Computed properties of AgRh7 (R-3m)

This crystal was derived from AgCu7 (R-3m) by replacing Cu by Rh.

How was it computed?
Structure relaxed by r2SCAN in the program VASP. Relaxed separately: PBEsol (VASP) and the machine-learned potential SevenNet-l3i5.

Computing times, on virtual CPUs of a shared Intel Xeon server
Method | k-points | One run
r2SCAN (VASP) | 16×16×16 | not given
PBEsol (VASP) | 16×16×16 | not given
SevenNet-l3i5 | n/a | under 1 s on 1 CPU
PBEsol+DMFT (w2dynamics) | 14×14×14 | 15 min on 16 CPUs
One run is the wall time to compute the 8-atom cell from scratch, at fixed geometry with those k-points, plus any analysis of its bands, orbitals and charges, which differs between methods. DMFT's k-points and times are for primitive cells, which can have fewer atoms, and one run covers its bands and all the iterations of its loop.

The density of states is a broadened average over interpolated bands, and can be 20% or more from the value at the Fermi level itself.

Where are the atoms?
The crystal is trigonal, R-3m (No. 166, hexagonal axes), with a = 2.708 Å, c = 53.554 Å. Its sites are Rh 3a (0, 0, 0), 6c (0, 0, 0.1220), 6c (0, 0, 0.2516), 6c (0, 0, 0.3743); Ag 3b (0, 0, 1/2).

What does the calculation predict?
Property | r2SCAN | PBEsol | SevenNet-l3i5
Formation energy (eV/atom) | 0.061 | 0.062 | 0.035
Volume per atom (Å³) | 14.17 | 13.85 | 14.69
Bulk modulus (GPa) | n/a | n/a | 211
Density of states at E_F (states/eV per atom) | 1.20 | 1.22 | n/a

It has no band gap in r2SCAN, and the states at the Fermi level are mainly Rh d. Dynamical mean-field theory (PBEsol+DMFT in w2dynamics; U = 4.5 eV and J = 0.67 eV on Rh d) describes the paramagnet at 600 K. Such results depend on U and J. The paramagnet is a Fermi liquid. It has a mass enhancement of 1.2 and no large unscreened d moment.

What is known of its stability?
At 0 K, SevenNet-l3i5 finds no imaginary vibration at the zone centre. In r2SCAN it is unstable against its elements.